TaRePb2Si2 (C2/m)

TaRePb2Si2 was modelled from NbMnPb2Si2 (C2/m; itself made from CrSi2 by substitution) by replacing Nb by Ta, then replacing Mn by Re.

VASP relaxed the cell in PBEsol, with PBE PAW potentials (Si, Ta_pv, Re, Pb_d), a 500 eV cutoff, Gaussian smearing of 0.1 eV. A copy was also relaxed with the machine-learned potential SevenNet-l3i5.

Computing times, on virtual CPUs of a shared server
Method | k-points | One run
PBEsol (VASP) | 10×10×5 | 3.2 min on 2 CPUs
r2SCAN (VASP) | 10×10×5 | 4.9 min on 4 CPUs
SevenNet-l3i5 | n/a | under 1 s on 1 CPU
One run is the wall time to compute the 6-atom cell from scratch, at fixed geometry with those k-points, plus any analysis of its bands, orbitals and charges, which differs between methods.

A machine-learned potential finds that this structure, once disturbed, distorts and gains at least 203 meV per atom. The density of states is a broadened average over interpolated bands, and can be 20% or more from the value at the Fermi level itself.

The crystal is monoclinic (C2/m). Its primitive cell in extended XYZ format, in Å:
6
Lattice="4.6687 -1.7364 0.0637 4.6687 1.7364 0.0637 -2.5367 0 6.507" pbc="T T T"
Si 1.555 0 4.321
Si 5.246 0 2.314
Re 0 0 0
Ta -1.268 0 3.253
Pb 4.156 0 5.437
Pb 2.645 0 1.198

At 0 K, SevenNet-l3i5 finds it unstable, with imaginary vibration at the zone centre (down to 94i cm⁻¹). In PBEsol it is unstable against its elements.

Property | PBEsol | SevenNet-l3i5
Formation energy (eV/atom) | 0.449 | 0.552
Volume per atom (Å³) | 17.68 | 18.24
Bulk modulus (GPa) | n/a | 129
Density of states at E_F (states/eV per atom) | 0.35 | n/a

It has no band gap in PBEsol, and the states at the Fermi level are mainly Re d and Ta d.